Relaxed structures: Pt5Se9Te

In Pt5Se9Te, one Pt atom in 10 (site 5 of 5) was replaced by Fe, Nb or Bi. All runs used one cell of 30 atoms, in which the atoms and the lattice relaxed.

Pt5Se9Te (P1), relaxed in r2SCAN+rVV10:
30
Lattice="6.1437 1.8804 -0.3303 -0.0051 7.5376 -0.0015 4.3911 -1.8899 13.6003" pbc="T T T"
Pt 6.138 1.88 -0.281
Pt 6.136 5.649 -0.282
Se 3.924 1.879 0.997
Se 3.921 5.648 0.997
Se 0.561 1.885 1.626
Se 0.558 5.654 1.625
Pt 4.532 3.765 2.555
Pt 4.53 7.534 2.554
Se 2.352 -0.004 3.808
Se 2.349 3.765 3.807
Se 5.143 1.882 4.117
Se 5.14 5.65 4.117
Pt 2.96 1.881 5.367
Pt 2.958 5.65 5.367
Se 6.926 3.761 6.293
Se 6.924 7.53 6.292
Se 3.574 -0.002 6.926
Se 3.571 3.767 6.926
Pt 7.537 1.878 7.851
Pt 7.535 5.647 7.85
Se 5.349 1.878 9.11
Se 5.346 5.646 9.109
Se 8.158 3.763 9.401
Se 8.156 7.532 9.4
Pt 6.007 -0.006 10.694
Pt 6.004 3.763 10.693
Se 9.996 1.875 11.707
Se 9.993 5.644 11.706
Te 6.714 1.88 12.384
Te 6.711 5.649 12.383

Fe substituting for Pt (site 5 of 5) in Pt5Se9Te (P1), 1 in 10, spin-polarized, relaxed in r2SCAN+rVV10:
30
Lattice="6.1161 1.8824 -0.3313 0.0096 7.498 -0.0033 4.3616 -1.875 13.5484" pbc="T T T"
Pt 6.115 1.883 -0.302
Pt 0.017 3.732 0.02
Se 3.903 1.878 0.976
Se 3.911 5.624 0.965
Se 0.569 1.869 1.606
Se 0.582 5.614 1.604
Pt 4.517 3.753 2.537
Pt 4.528 7.498 2.531
Se 2.337 0.003 3.792
Se 2.339 3.751 3.794
Se 5.128 1.877 4.106
Se 5.132 5.626 4.1
Pt 2.945 1.877 5.36
Pt 2.952 5.625 5.355
Se 6.881 3.759 6.276
Se 6.893 7.509 6.279
Se 3.556 0.001 6.924
Se 3.562 3.753 6.923
Pt 7.488 1.879 7.845
Pt 7.492 5.644 7.843
Se 5.312 1.821 9.119
Se 5.321 5.691 9.121
Se 8.12 3.76 9.379
Se 8.073 7.513 9.424
Fe 5.963 0.008 10.613
Pt 5.975 3.755 10.652
Se 9.952 5.623 11.65
Se 3.878 -0.011 11.926
Te 6.705 1.818 12.283
Te 6.679 5.692 12.291

Fe substituting for Pt (site 5 of 5) in Pt5Se9Te (P1), 1 in 10, spin-polarized, relaxed in rVV10:
30
Lattice="6.1423 1.9173 -0.4013 0.0004 7.6678 0.0006 4.2364 -1.9156 13.7235" pbc="T T T"
Pt 0.006 0.009 0.019
Pt 0.008 3.822 0.018
Se 3.896 1.919 0.941
Se 3.89 5.75 0.935
Se 0.582 1.918 1.633
Se 0.591 5.749 1.639
Pt 4.514 3.838 2.536
Pt 4.52 7.665 2.534
Se 2.291 -0.001 3.822
Se 2.287 3.835 3.822
Se 5.135 1.919 4.139
Se 5.134 5.75 4.138
Pt 2.903 1.919 5.422
Pt 2.906 5.75 5.421
Se 6.813 3.836 6.292
Se 6.822 7.669 6.302
Se 3.522 -0.001 7.021
Se 3.525 3.836 7.023
Pt 7.426 1.91 7.899
Pt 7.428 5.762 7.9
Se 5.216 1.828 9.218
Se 5.215 5.843 9.217
Se 8.063 3.836 9.467
Se 7.981 7.671 9.528
Fe 5.852 0.001 10.706
Pt 5.867 3.835 10.759
Se 9.833 5.749 11.719
Se 3.763 0.001 12.048
Te 6.592 1.834 12.402
Te 6.58 5.838 12.403

Nb substituting for Pt (site 5 of 5) in Pt5Se9Te (P1), 1 in 10, relaxed in r2SCAN+rVV10:
30
Lattice="6.4535 1.8679 -0.1397 -0.0022 7.4757 -0.0059 5.0405 -1.8799 13.6844" pbc="T T T"
Pt 0.043 0.014 0.043
Pt 0.04 3.719 0.049
Se 4.241 1.867 1.112
Se 4.243 5.599 1.118
Se 7.044 3.734 1.503
Se 7.042 7.474 1.497
Pt 4.835 3.737 2.692
Pt 4.844 7.471 2.68
Se 2.616 -0.002 3.871
Se 2.607 3.735 3.876
Se 5.425 1.872 4.281
Se 5.439 5.599 4.268
Pt 3.22 5.607 5.433
Pt 3.205 1.866 5.452
Se 7.476 7.467 6.529
Se 7.485 3.739 6.594
Se 3.837 -0.002 7.01
Se 3.848 3.742 6.987
Pt 8.121 1.825 8.134
Pt 8.155 5.643 8.134
Se 5.793 1.935 9.21
Se 5.867 5.509 9.202
Se 9.167 7.486 9.634
Se 8.818 3.722 9.65
Nb 6.826 0.006 10.373
Pt 6.642 3.711 10.897
Se 4.585 -0.011 12.067
Se 4.503 3.718 12.166
Te 7.451 5.633 12.527
Te 7.462 1.815 12.553

Nb substituting for Pt (site 5 of 5) in Pt5Se9Te (P1), 1 in 10, relaxed in rVV10:
30
Lattice="6.3731 1.9173 -0.2783 -0.0009 7.6694 -0.0073 4.6858 -1.9305 13.7668" pbc="T T T"
Pt 0.052 0.015 0.047
Pt 0.057 3.814 0.057
Se 4.13 1.917 1.019
Se 4.138 5.745 1.024
Se 0.608 1.911 1.682
Se 0.611 5.753 1.675
Pt 4.725 3.835 2.634
Pt 4.739 7.664 2.623
Se 2.457 -0.003 3.833
Se 2.444 3.832 3.837
Se 5.329 5.74 4.247
Se 5.317 1.925 4.258
Pt 3.038 1.913 5.449
Pt 3.052 5.753 5.429
Se 7.184 7.662 6.429
Se 7.189 3.835 6.484
Se 3.667 -0.004 7.037
Se 3.68 3.839 7.011
Pt 7.828 1.869 8.071
Pt 7.87 5.792 8.067
Se 5.456 1.971 9.2
Se 5.559 5.662 9.186
Se 8.536 3.817 9.615
Se 8.88 7.682 9.632
Nb 6.51 0.01 10.365
Pt 6.329 3.803 10.908
Se 10.527 5.724 11.945
Se 4.241 -0.007 12.113
Te 7.132 5.788 12.549
Te 7.155 1.848 12.584

Bi substituting for Pt (site 5 of 5) in Pt5Se9Te (P1), 1 in 10, relaxed in r2SCAN+rVV10:
30
Lattice="6.302 1.8846 -0.2338 -0.0025 7.5363 -0.004 4.7221 -1.8859 13.9434" pbc="T T T"
Pt 6.279 1.872 -0.129
Pt 6.261 5.657 -0.129
Se 4.086 1.876 1.155
Se 4.063 5.658 1.189
Se 6.862 3.768 1.441
Se 0.575 5.648 1.667
Pt 4.713 3.761 2.718
Pt 4.719 7.543 2.719
Se 2.516 0.005 3.932
Se 2.519 3.76 3.946
Se 5.344 1.883 4.294
Se 5.318 5.655 4.265
Pt 3.131 1.879 5.5
Pt 3.121 5.657 5.494
Se 7.264 3.769 6.52
Se 7.258 7.538 6.53
Se 3.75 3.772 7.033
Se 3.76 -0.003 7.068
Pt 7.886 1.907 8.08
Pt 7.891 5.635 8.077
Se 5.612 2.119 9.188
Se 5.626 5.412 9.183
Se 8.68 7.544 9.571
Se 8.511 3.771 9.67
Bi 6.205 -0.001 10.892
Pt 6.36 3.765 11.016
Se 10.495 5.642 12.166
Se 10.183 1.879 12.33
Te 7.099 2.019 12.907
Te 7.12 5.521 12.881

Bi substituting for Pt (site 5 of 5) in Pt5Se9Te (P1), 1 in 10, relaxed in rVV10:
30
Lattice="6.2389 1.9392 -0.3738 0.0003 7.746 -0.004 4.3676 -1.9368 14.042" pbc="T T T"
Pt 6.212 1.924 -0.259
Pt 6.2 5.815 -0.258
Se 3.979 1.932 1.073
Se 3.959 5.815 1.107
Se 0.565 1.932 1.72
Se 0.579 5.806 1.712
Pt 4.615 3.865 2.67
Pt 4.617 7.757 2.669
Se 2.361 0.01 3.907
Se 2.375 3.865 3.928
Se 5.217 5.818 4.241
Se 5.245 1.934 4.275
Pt 2.984 1.93 5.509
Pt 2.973 5.82 5.502
Se 7.011 3.875 6.423
Se 7.006 7.754 6.436
Se 3.613 -0.001 7.111
Se 3.603 3.879 7.076
Pt 7.629 1.966 8.021
Pt 7.629 5.794 8.016
Se 5.306 2.178 9.158
Se 5.318 5.571 9.152
Se 8.421 7.755 9.547
Se 8.246 3.884 9.651
Bi 5.884 0 10.893
Pt 6.036 3.873 11.026
Se 10.064 5.8 12.097
Se 9.771 1.932 12.269
Te 6.764 2.068 12.949
Te 6.791 5.681 12.928
